CaY6Ag (P-6m2)

CaY6Ag was modelled from MgY6Ag (P-6m2; itself made from La3Ag by substitution) by replacing Mg by Ca.

Method
VASP relaxed the cell in PBE, with PBE PAW potentials (Ca_sv, Y_sv, Ag), a 520 eV cutoff, Gaussian smearing of 0.1 eV. A copy was also relaxed with the machine-learned potential SevenNet-l3i5.

Computing times, on virtual CPUs of a shared Intel Xeon (Granite Rapids) server
Method | k-points | One run
PBE (VASP) | 6×6×7 | not given
r2SCAN (our DFT code) | 6×6×7 | 71 s on 1 CPU
SevenNet-l3i5 | n/a | under 1 s on 1 CPU
One run is the wall time to compute the 8-atom cell from scratch, at fixed geometry with those k-points, plus any analysis of its bands, orbitals and charges, which differs between methods.

A machine-learned potential finds that this structure, once disturbed, distorts and gains at least 32 meV per atom. The density of states is a broadened average over interpolated bands, and can be 20% or more from the value at the Fermi level itself.

Properties
Property | PBE | SevenNet-l3i5
Formation energy (eV/atom) | 0.112 | 0.110
Volume per atom (Å³) | 30.95 | 31.42
Density of states at E_F (states/eV per atom) | 1.93 | n/a

It has no band gap in PBE, and the states at the Fermi level are mainly Y d.

Stability
At 0 K, SevenNet-l3i5 finds it unstable, with imaginary vibration at the zone centre (down to 55i cm⁻¹). In PBE it is unstable against its elements.

Structure
The crystal is hexagonal (P-6m2). Its primitive cell in POSCAR format:
CaY6Ag
1.0
7.124 0 0
-3.562 6.1695 0
0 0 5.6332
Ca Y Ag
1 6 1
Direct
0.6667 0.3333 0
0.3347 0.1673 0.5
0.8327 0.1673 0.5
0.8327 0.6653 0.5
0.6624 0.8312 0
0.1688 0.8312 0
0.1688 0.3376 0
0.3333 0.6667 0.5